Relaxed structures: As2Se3

In As2Se3, a fraction x of the Se atoms was replaced by S. Every composition used one cell of 10 atoms with 6 of these sites, and the atoms and the lattice relaxed.

As2Se3 (C2/m), relaxed in PBE+D4 (our DFT code):
{"group": "C2/m", "cell": {"a": 13.248, "b": 3.746, "c": 9.276, "beta": 95.97}, "sites": [["As", "4i", 0.1149, 0.5, 0.4442], ["As", "4i", 0.2, 0, 0.1386], ["Se", "4i", 0.03, 0, 0.2877], ["Se", "4i", 0.1249, 0.5, 0.9631], ["Se", "4i", 0.2217, 0, 0.6596]]}

As2Se3 (C2/m), relaxed in rev-vdW-DF2 (CP2K):
{"group": "C2/m", "cell": {"a": 13.542, "b": 3.805, "c": 9.486, "beta": 96.06}, "sites": [["As", "4i", 0.1169, 0.5, 0.442], ["As", "4i", 0.201, 0, 0.1383], ["Se", "4i", 0.0323, 0, 0.2873], ["Se", "4i", 0.126, 0.5, 0.9645], ["Se", "4i", 0.2212, 0, 0.6606]]}

As2SeS2 (Cm), relaxed in PBE+D4 (our DFT code):
{"group": "Cm", "cell": {"a": 12.95, "b": 3.627, "c": 9.113, "beta": 95.31}, "sites": [["As", "2a", 0.1166, 0.5, 0.4478], ["As", "2a", 0.1995, 0, 0.1331], ["As", "2a", 0.2994, 0.5, 0.8564], ["As", "2a", 0.386, 0, 0.5596], ["S", "2a", 0.0384, 0, 0.3018], ["S", "2a", 0.2292, 0, 0.6605], ["S", "2a", 0.365, 0, 0.028], ["S", "2a", 0.4638, 0.5, 0.7111], ["Se", "2a", 0.1174, 0.5, 0.9591], ["Se", "2a", 0.2846, 0.5, 0.3426]]}

As2SeS2 (Cm), relaxed in r2SCAN+rVV10 (our DFT code):
{"group": "Cm", "cell": {"a": 13.328, "b": 3.615, "c": 9.344, "beta": 94.52}, "sites": [["As", "2a", 0.1135, 0.5, 0.4342], ["As", "2a", 0.2052, 0, 0.1329], ["As", "2a", 0.296, 0.5, 0.8594], ["As", "2a", 0.3861, 0, 0.5708], ["S", "2a", 0.0378, 0, 0.2986], ["S", "2a", 0.2351, 0, 0.6689], ["S", "2a", 0.3609, 0, 0.0303], ["S", "2a", 0.4635, 0.5, 0.7074], ["Se", "2a", 0.1253, 0.5, 0.9592], ["Se", "2a", 0.2767, 0.5, 0.3383]]}

As2SeS2 (Cm), relaxed in rev-vdW-DF2 (CP2K):
{"group": "Cm", "cell": {"a": 13.146, "b": 3.676, "c": 9.281, "beta": 95.55}, "sites": [["As", "2a", 0.1174, 0.5, 0.4456], ["As", "2a", 0.2, 0, 0.1327], ["As", "2a", 0.2991, 0.5, 0.8575], ["As", "2a", 0.3849, 0, 0.5619], ["S", "2a", 0.0388, 0, 0.2997], ["S", "2a", 0.2285, 0, 0.6611], ["S", "2a", 0.3652, 0, 0.0282], ["S", "2a", 0.4632, 0.5, 0.7123], ["Se", "2a", 0.1177, 0.5, 0.9593], ["Se", "2a", 0.2852, 0.5, 0.3418]]}

As2S3 (C2/m), relaxed in rev-vdW-DF2 (CP2K):
{"group": "C2/m", "cell": {"a": 13.012, "b": 3.619, "c": 9.096, "beta": 96.14}, "sites": [["As", "4i", 0.1164, 0.5, 0.4418], ["As", "4i", 0.2004, 0, 0.1363], ["S", "4i", 0.0344, 0, 0.291], ["S", "4i", 0.1298, 0.5, 0.9642], ["S", "4i", 0.2266, 0, 0.6596]]}
